Relaxed structures from a DFT study of InGaZnO4 (R3m) with Ta on 25% of the Zn sites (3.1×10²¹ cm⁻³); crystal with Ga and Zn in separate layers, periodic array of neutral dopants, at the undoped r2SCAN lattice

They can include metastable forms, forms that only their symmetry keeps from distorting, and reference structures, such as a clean host or a free molecule. Many lattices were held, and may come from another functional.

A doped cell at another concentration (9 Ga, 9 In, 36 O, 1 Ta and 8 Zn atoms), relaxed in r2SCAN on the undoped crystal's lattice:
63
Lattice="-4.966 8.6013 0 9.932 0 0 4.966 -0.9557 -8.5883" pbc="T T T"
Zn 9.932 1.897 -8.575
Ta 4.966 4.793 -8.574
Zn 8.356 4.825 -8.572
Zn 11.507 4.825 -8.572
O 3.377 3.85 -8.22
O 6.555 3.85 -8.22
O 4.966 6.639 -8.201
O 4.966 0.949 -8.057
O 8.289 0.95 -8.035
O 11.575 0.95 -8.035
O 9.932 3.803 -8.037
O 1.651 6.713 -8.037
O 8.281 6.713 -8.037
O 4.966 4.785 -6.31
O 3.3 1.959 -6.188
O 6.632 1.959 -6.188
O 1.699 4.75 -6.168
O 8.233 4.75 -6.168
Ga 4.966 0.979 -6.093
Ga 8.279 0.955 -6.058
Ga 11.584 0.955 -6.058
O 9.932 1.914 -6.059
Ga 9.932 3.818 -6.061
Ga 1.663 6.691 -6.067
Ga 8.269 6.691 -6.067
O 3.353 7.622 -6.136
O 6.579 7.622 -6.136
O 0 7.657 -6.037
Ga 3.305 3.808 -5.92
Ga 6.627 3.808 -5.92
Ga 4.966 6.706 -5.889
O 4.966 1.036 -4.155
O 1.69 0.945 -4.122
O 8.242 0.945 -4.122
O 3.384 3.841 -4.056
O 6.548 3.841 -4.056
O 0 3.885 -4.111
O -1.662 6.653 -4.112
O 1.662 6.653 -4.112
O 4.966 6.626 -4.024
In 0 7.704 -3.191
In 9.932 1.908 -3.08
In 1.693 4.76 -3.059
In 8.239 4.76 -3.059
In 3.316 1.902 -2.996
In 6.616 1.902 -2.996
In 3.3 7.65 -2.997
In 6.632 7.65 -2.997
In 4.966 4.778 -2.844
O 3.355 -0.028 -1.995
O 6.577 -0.028 -1.995
O 9.932 0.013 -1.991
O 1.642 2.876 -1.993
O 8.29 2.876 -1.993
O 4.966 2.834 -1.933
O 3.264 5.746 -1.928
O 6.668 5.746 -1.928
O 0 5.758 -1.881
Zn 9.932 0.006 -0.038
Zn 3.242 0.056 -0.05
Zn 6.69 0.056 -0.05
Zn 1.671 2.762 -0.045
Zn 8.261 2.762 -0.045

A doped cell at another concentration (9 Ga, 9 In, 36 O, 1 Ta and 8 Zn atoms, net moment 1.1 μB), relaxed in r2SCAN on the undoped crystal's lattice:
63
Lattice="-4.966 8.6013 0 9.932 0 0 4.966 -0.9557 -8.5883" pbc="T T T"
Zn 8.32 4.794 -8.567
Zn 11.544 4.794 -8.567
Ta 4.966 4.882 -8.5
O 4.966 6.756 -8.241
O 3.37 3.807 -8.097
O 6.562 3.807 -8.097
O 4.966 0.949 -8.045
O 8.276 0.974 -8.035
O 11.587 0.974 -8.035
O 9.932 3.806 -8.042
O 1.661 6.697 -8.038
O 8.271 6.697 -8.038
O 4.966 4.829 -6.277
Ga 4.966 0.958 -6.077
Ga 8.281 0.956 -6.058
Ga 11.583 0.956 -6.058
O 3.305 1.923 -6.118
O 6.627 1.923 -6.118
O 9.932 1.912 -6.075
Ga 9.932 3.816 -6.06
O 1.673 4.762 -6.147
O 8.259 4.762 -6.147
Ga 1.664 6.688 -6.063
Ga 8.268 6.688 -6.063
O 0 7.641 -6.072
O 3.349 7.629 -6.136
O 6.583 7.629 -6.136
Ga 3.295 3.804 -5.983
Ga 6.637 3.804 -5.983
Ga 4.966 6.727 -5.889
O 1.664 0.935 -4.118
O 8.268 0.935 -4.118
O 4.966 0.984 -4.137
O 0 3.857 -4.114
O 3.362 3.85 -4.09
O 6.569 3.85 -4.09
O -1.667 6.673 -4.114
O 1.667 6.673 -4.114
O 4.966 6.646 -4.023
In 9.932 1.906 -3.066
In 0 7.671 -3.117
In 3.313 1.908 -3.043
In 6.619 1.908 -3.043
In 1.673 4.772 -3.046
In 8.259 4.772 -3.046
In 3.302 7.648 -2.987
In 6.63 7.648 -2.987
In 4.966 4.77 -2.889
O 3.331 -0.003 -1.998
O 6.601 -0.003 -1.998
O 9.932 0.01 -1.97
O 4.966 2.832 -1.959
O 1.652 2.866 -2
O 8.28 2.866 -2
O 0 5.737 -1.922
O 3.276 5.735 -1.93
O 6.656 5.735 -1.93
Zn 3.228 0.079 -0.053
Zn 6.704 0.079 -0.053
Zn 1.657 2.796 -0.049
Zn 8.275 2.796 -0.049
Zn 4.966 2.856 -0.007
Zn 4.966 8.596 -0.011

A doped cell at another concentration (9 Ga, 9 In, 36 O, 1 Ta and 8 Zn atoms, net moment 1 μB), relaxed in r2SCAN on the undoped crystal's lattice:
63
Lattice="-4.966 8.6013 0 9.932 0 0 4.966 -0.9557 -8.5883" pbc="T T T"
Zn 8.338 4.791 -8.575
Zn 11.554 4.8 -8.56
Ta 5.042 4.834 -8.517
O 6.595 3.749 -8.208
O 4.899 6.719 -8.207
O 4.959 0.946 -8.045
O 8.275 0.955 -8.034
O 11.581 0.972 -8.036
O 9.945 3.803 -8.04
O 3.39 3.858 -8.033
O 1.641 6.702 -8.034
O 8.263 6.692 -8.042
O 5.009 4.808 -6.279
O 8.244 4.75 -6.17
O 6.58 7.627 -6.153
Ga 4.966 0.963 -6.078
Ga 8.273 0.956 -6.057
Ga 11.575 0.954 -6.061
O 3.3 1.919 -6.122
O 6.624 1.942 -6.135
O 9.923 1.913 -6.072
Ga 9.928 3.816 -6.06
O 1.663 4.768 -6.123
Ga 1.654 6.695 -6.062
Ga 8.262 6.683 -6.067
O -0.011 7.646 -6.066
O 3.338 7.632 -6.116
Ga 3.299 3.809 -5.988
Ga 6.641 3.802 -5.938
Ga 4.961 6.718 -5.919
O 1.662 0.933 -4.128
O 8.255 0.95 -4.112
O 4.983 0.997 -4.138
O 6.588 3.848 -4.059
O -0.006 3.866 -4.11
O 3.382 3.853 -4.099
O -1.663 6.664 -4.116
O 1.668 6.681 -4.115
O 4.971 6.643 -4.041
In 3.319 1.907 -3.059
In 9.93 1.908 -3.07
In 1.69 4.771 -3.072
In 0.005 7.683 -3.127
In 6.625 1.911 -3
In 8.275 4.78 -3.018
In 6.629 7.648 -3.001
In 3.304 7.652 -2.997
In 4.977 4.777 -2.886
O 3.329 0.001 -2.013
O 6.599 -0.008 -1.977
O 9.933 0.011 -1.978
O 4.958 2.838 -1.953
O 1.659 2.862 -2.028
O 8.294 2.882 -1.968
O 3.285 5.739 -1.941
O 6.667 5.744 -1.92
O 0.051 5.774 -1.922
Zn 3.213 0.063 -0.068
Zn 1.657 2.746 -0.079
Zn 6.663 0.057 -0.023
Zn 8.27 2.82 -0.017
Zn 4.956 2.853 -0.002
Zn 4.947 8.596 -0.019

A doped cell (Ga4In4TaZn3O16, net moment 1.8 μB), relaxed in r2SCAN on the undoped crystal's lattice:
{"group": "R3m", "cell": {"a": 6.621, "c": 25.765}, "sites": [["Ga", "3a", 0, 0, 0.5692], ["Ga", "9b", 0.1692, 0.3384, 0.8996], ["In", "3a", 0, 0, 0.7821], ["In", "9b", 0.1682, 0.3365, 0.1188], ["O", "3a", 0, 0, 0.077], ["O", "3a", 0, 0, 0.4942], ["O", "3a", 0, 0, 0.6462], ["O", "3a", 0, 0, 0.9102], ["O", "9b", 0.0011, 0.5006, 0.9048], ["O", "9b", 0.0028, 0.5014, 0.0771], ["O", "9b", 0.0041, 0.502, 0.4925], ["O", "9b", 0.1699, 0.3398, 0.9803], ["Ta", "3a", 0, 0, 0.9966], ["Zn", "9b", 0.1692, 0.3384, 0.3352]]}

A doped cell (4 Ga, 4 In, 16 O, 1 Ta and 3 Zn atoms, net moment 1.2 μB), relaxed in r2SCAN on the undoped crystal's lattice:
28
Lattice="-3.3106 5.7342 0 6.6213 0 0 0 -3.8228 -8.5883" pbc="T T T"
Zn 3.311 1.896 -8.566
Ta 3.311 -3.66 -8.483
O 3.311 -1.781 -8.29
O -1.584 0.954 -8.086
O 1.584 0.954 -8.086
O 0 -1.942 -8.048
O 0 1.964 -6.268
O 1.691 -0.975 -6.178
O 4.93 -0.975 -6.178
O 3.311 1.867 -6.18
Ga 0 -1.929 -6.075
Ga -1.666 0.926 -5.984
Ga 1.666 0.926 -5.984
Ga 3.311 -1.876 -5.897
O 3.311 3.841 -4.151
O 1.638 0.961 -4.083
O 4.983 0.961 -4.083
O 0 3.835 -4.031
In 3.311 1.949 -3.057
In 1.63 -0.948 -3.01
In 4.991 -0.948 -3.01
In 0 1.907 -2.946
O -1.664 2.885 -1.993
O 1.664 2.885 -1.993
O 0 -0.016 -1.925
O 3.311 0.024 -1.909
Zn -1.561 2.886 -0.057
Zn 1.561 2.886 -0.057
